Computed properties of WMnCoGa (I4/mmm)

WMnCoGa was derived from WCo2Ga (P4/mmm) by replacing 50% of the Co by Mn in an ordered pattern.

The DFT code relaxed the cell in PBEsol, with the DFT code's soft PAW datasets, plane waves to 420 eV, Gaussian smearing of 0.1 eV. A copy was also relaxed with the hybrid HSE06 and the machine-learned potential MACE-MPA-0.

Computing times, on virtual CPUs of a shared AMD EPYC server
Method | k-points | One run
PBEsol | 10×10×10 | 56 s on 1 CPU
r2SCAN | 10×10×10 | 47 s on 1 CPU
HSE06 | 8×8×8 | 93 s on 8 CPUs
MACE-MPA-0 | n/a | under 1 s on 1 CPU
PBEsol+DMFT (w2dynamics) | 10×10×10 | not given
One run is the wall time to compute the 8-atom cell from scratch, at fixed geometry with those k-points, plus any analysis of its bands, orbitals and charges, which differs between methods. DMFT's k-points and times are for primitive cells, which can have fewer atoms, and one run covers its bands and all the iterations of its loop.

The properties listed below are for a state with no moment on Co or Mn. The formation energy's elemental references include antiferromagnetic fcc Mn. HSE06 tends to make a metal's bands too wide and its moments too large, so a GGA is often nearer to measurement. The density of states is a broadened average over interpolated bands, and can be 20% or more from the value at the Fermi level itself.

The crystal is tetragonal (I4/mmm). Its primitive cell in extended XYZ format, in Å:
8
Lattice="-2.8732 2.8732 0 -2.8732 -2.8732 0 2.8732 0 5.9578" pbc="T T T"
Mn 0 0 1.471
Mn -2.873 0 4.487
Co -2.873 0 1.624
Co 0 0 4.334
Ga -1.437 -1.437 2.979
Ga -1.437 1.437 2.979
W -1.437 -1.437 0
W -1.437 1.437 0

Property | Method and value
Formation energy (eV/atom) | PBEsol gives −0.113, HSE06 gives 0.524, MACE-MPA-0 gives −0.110
Volume per atom (Å³) | PBEsol gives 12.30, HSE06 gives 12.37, MACE-MPA-0 gives 12.76
Bulk modulus (GPa) | PBEsol gives 247, HSE06 gives 243, MACE-MPA-0 gives 156
Density of states within 0.4 eV of E_F (states/eV per atom) | PBEsol gives 0.82, HSE06 gives 0.52
Shear modulus (GPa) | PBEsol gives 94, HSE06 gives 92, MACE-MPA-0 gives 51
Debye temperature from elasticity (K) | PBEsol gives 399, HSE06 gives 395, MACE-MPA-0 gives 296

It has no band gap in PBEsol, and the states at the Fermi level are mainly Co d, Mn d and W d. It has none in HSE06 either. Dynamical mean-field theory (PBEsol+DMFT in w2dynamics; U = 7.3 eV and J = 0.88 eV on Co d; U = 6 eV and J = 0.76 eV on Mn d) describes the paramagnet at 600 K. Such results depend on U and J. The paramagnet is a Fermi liquid. It has a mass enhancement of 1.4 and no large unscreened d moment.

At 0 K, PBEsol finds no imaginary vibration at the zone centre.